Tetragonal Y2ScGaC from first principles

The starting structure is a calculated one from the Alexandria database (agm001613420).

Quantum ESPRESSO relaxed the cell in PBEsol, with GBRV 1.5 ultrasoft PBEsol pseudopotentials, cutoffs of 50 Ry for the orbitals and 400 Ry for the density, and Gaussian smearing of 0.1 eV. That geometry also served for the hybrid HSE06 (VASP). A copy was also relaxed with the machine-learned potential PET-OMAD-S and r2SCAN (GPAW).

Computing times, on virtual CPUs of a shared Intel Xeon server
Method | k-points | One run
PBEsol (Quantum ESPRESSO) | 8×8×9 | 90 s on 8 CPUs
r2SCAN (GPAW) | 8×8×9 | not given
OFR2 (VASP) | 8×8×9 | not given
HSE06 (VASP) | 8×8×8 | not given
RPA@r2SCAN (VASP) | n/a | not given
PET-OMAD-S | n/a | under 1 s on 1 CPU
One run is the wall time to compute the 5-atom cell from scratch, at fixed geometry with those k-points, plus any analysis of its bands, orbitals and charges, which differs between methods. HSE06 (VASP) takes its exact exchange from every second k-point along each axis. The RPA's time for a cell covers about twenty starts of its program, on the primitive cell and several k-meshes, which count as one run.

A machine-learned potential finds that this structure, once disturbed, distorts and gains at least 9 meV per atom. The formation energy's elemental references include diamond-cubic C. HSE06 tends to make a metal's bands too wide and its moments too large, so a GGA is often nearer to measurement. The density of states is a broadened average over interpolated bands, and can be 20% or more from the value at the Fermi level itself.

The crystal is tetragonal (P4/mmm). Its primitive cell in POSCAR format:
Y2ScGaC
1.0
4.8048 0 0
0 4.8048 0
0 0 4.4574
C Sc Ga Y
1 1 1 2
Direct
0 0 0.5
0 0 0
0.5 0.5 0
0 0.5 0.5
0.5 0 0.5

At 0 K, PET-OMAD-S finds it unstable, with imaginary vibration in a supercell of 80 atoms (down to 54i cm⁻¹). The RPA's numerical error is about 5 meV per atom in a crystal with a clear gap and 15 in one without, or at times three times that, so it doesn't resolve smaller differences. In RPA@r2SCAN (VASP), at the PBEsol geometry and so with some strain energy, this crystal's formation energy from the elements is −0.649 eV/atom.

Property | PBEsol | HSE06 | PET-OMAD-S | r2SCAN
Formation energy (eV/atom) | −0.575 | n/a | −0.579 | −0.695
Volume per atom (Å³) | 20.58 | n/a | 20.61 | 21.16
Bulk modulus (GPa) | n/a | n/a | 85 | n/a
Density of states within 0.4 eV of E_F (states/eV per atom) | 0.41 | 0.17 | n/a | 0.27

It has no band gap in PBEsol, and the states at the Fermi level are mainly Y d and Sc d. It has none in HSE06 either.